Relaxed structures: PdS2

The crystal structure of PdS2 was changed from Pbca to trigonal prismatic (2H), pyrite or octahedral (1T). The composition was held, and the atoms and the lattice relaxed within each structure's symmetry.

PdS2 (Pbca), relaxed in PBE+D3(BJ) (GPAW):
{"group": "Pbca", "cell": {"a": 5.528, "b": 5.591, "c": 7.075}, "sites": [["Pd", "4a", 0, 0, 0], ["S", "8c", 0.1048, 0.1095, 0.413]]}

PdS2 (P63/mmc), unstable to distortion according to a learned potential, relaxed in PBE+D3(BJ) (GPAW):
{"group": "P6_3/mmc", "cell": {"a": 3.86, "c": 9.368}, "sites": [["Pd", "2c", "1/3", "2/3", 0.25], ["S", "4f", "1/3", "2/3", 0.6374]]}

PdS2 (Pa-3), relaxed in PBE+D3(BJ) (GPAW):
{"group": "Pa-3", "cell": {"a": 5.881}, "sites": [["Pd", "4a", 0, 0, 0], ["S", "8c", 0.1007, 0.6007, 0.8993]]}

PdS2 (P-3m1), relaxed in PBE+D3(BJ) (GPAW):
{"group": "P-3m1", "cell": {"a": 3.574, "c": 4.488}, "sites": [["Pd", "1a", 0, 0, 0], ["S", "2d", "1/3", "2/3", 0.2737]]}
